Computed properties of PbGeSSe (R3m)

This crystal was built from PbSnSSe (R3m; itself made from PbSnS2 by substitution) by replacing Sn by Ge.

We optimised the atoms and lattice with plane-wave PBEsol in VASP, keeping the symmetry. We then ran the hybrid HSE06 (VASP) on the result. For comparison we relaxed it with the machine-learned potential PET-OMAD-S.

Computing times, on virtual CPUs of a shared server
Method | k-points | One run
PBEsol (VASP) | 7×7×7 | not given
r2SCAN (GPAW) | 7×7×7 | 6 min on 2 CPUs
HSE06 (VASP) | 4×4×4 | not given
PET-OMAD-S | n/a | under 1 s on 1 CPU
One run is the wall time to compute the 4-atom cell from scratch, at fixed geometry with those k-points, plus any analysis of its bands, orbitals and charges, which differs between methods.

Spin-orbit coupling is left out of the properties listed below, though the crystal holds Pb. The formation energy's elemental references include the S8 molecule.

The crystal is trigonal (R3m). Its primitive cell in JSON:
{"lattice_angstrom": [[2.0159, 3.4916, 0.0], [-2.0159, 3.4916, 0.0], [0.0, -2.3277, 6.7172]], "species": ["S", "Se", "Ge", "Pb"], "fractional": [[0.2446, 0.2446, 0.7339], [0.7625, 0.7625, 0.2874], [0.5001, 0.5001, 0.5004], [0.9927, 0.9927, 0.9782]]}

Ge has 3 S at 2.81 and 3 Se at 2.73 Å; Pb has 3 S at 2.85 and 3 Se at 3.12 Å.

Property | Method and value
Band gap (eV) | PBEsol gives 0.17, HSE06 gives 0.47
Formation energy (eV/atom) | PBEsol gives −0.375, PET-OMAD-S gives −0.378
Volume per atom (Å³) | PBEsol gives 23.64, PET-OMAD-S gives 23.63
Bulk modulus (GPa) | PBEsol gives 50
Shear modulus (GPa) | PBEsol gives 24
Debye temperature from elasticity (K) | PBEsol gives 215

The PBEsol gap is so narrow that the bands may be crossed or inverted.

The polar vibrations of monochalcogenides of Ge, Sn or Pb are sensitive to the pseudopotential, the basis and, with a narrow gap or none, the k-mesh. Under one functional, two programs can differ on them by tens of cm⁻¹, and even on whether the cell is stable, so a difference between methods needn't come from the functional. At 0 K, PBEsol finds no imaginary vibration at the zone centre, though PET-OMAD-S finds almost no stiffness against one strain.